Relaxed structures: Pd3Ni2

In Pd3Ni2, the spins of the Ni atoms were started parallel, alternating in sign from one plane of Ni to the next, or absent. Indices refer to the conventional cell of the ordered crystal (C2/c). On the cubic axes of the simpler crystal in which Ni and Pd aren't told apart, (001) is of the type {111}. The atoms, the lattice and the sizes of the moments relaxed in each state.

Pd3Ni2 (C2/c), spins ferromagnetic, relaxed in PBEsol:
{"group": "C2/c", "cell": {"a": 4.6, "b": 13.147, "c": 4.602, "beta": 110.12}, "sites": [["Ni", "4e", 0, 0.0504, 0.75], ["Ni", "4e", 0, 0.3509, 0.25], ["Pd", "4e", 0, 0.1456, 0.25], ["Pd", "4e", 0, 0.247, 0.75], ["Pd", "4e", 0, 0.4531, 0.75]]}

Pd3Ni2 (C2/c), spins alternating (001) planes, relaxed in r2SCAN:
{"group": "C2/c", "cell": {"a": 4.624, "b": 13.253, "c": 4.688, "beta": 109.96}, "sites": [["Ni", "4e", 0, 0.0536, 0.25], ["Ni", "4e", 0, 0.351, 0.75], ["Pd", "4e", 0, 0.1441, 0.75], ["Pd", "4e", 0, 0.246, 0.25], ["Pd", "4e", 0, 0.4541, 0.25]]}

Pd3Ni2 (C2/c), spins alternating (001) planes, relaxed in PBEsol:
{"group": "C2/c", "cell": {"a": 4.59, "b": 13.138, "c": 4.608, "beta": 110.16}, "sites": [["Ni", "4e", 0, 0.0514, 0.75], ["Ni", "4e", 0, 0.3512, 0.25], ["Pd", "4e", 0, 0.1455, 0.25], ["Pd", "4e", 0, 0.247, 0.75], ["Pd", "4e", 0, 0.4533, 0.75]]}

Pd3Ni2 (C2/c), no spin, relaxed in r2SCAN:
{"group": "C2/c", "cell": {"a": 4.637, "b": 13.148, "c": 4.645, "beta": 110.82}, "sites": [["Ni", "4e", 0, 0.0504, 0.75], ["Ni", "4e", 0, 0.3511, 0.25], ["Pd", "4e", 0, 0.1453, 0.25], ["Pd", "4e", 0, 0.2465, 0.75], ["Pd", "4e", 0, 0.4533, 0.75]]}

Pd3Ni2 (C2/c), no spin, relaxed in PBEsol:
{"group": "C2/c", "cell": {"a": 4.599, "b": 13.099, "c": 4.603, "beta": 110.45}, "sites": [["Ni", "4e", 0, 0.0504, 0.75], ["Ni", "4e", 0, 0.351, 0.25], ["Pd", "4e", 0, 0.1456, 0.25], ["Pd", "4e", 0, 0.247, 0.75], ["Pd", "4e", 0, 0.4531, 0.75]]}
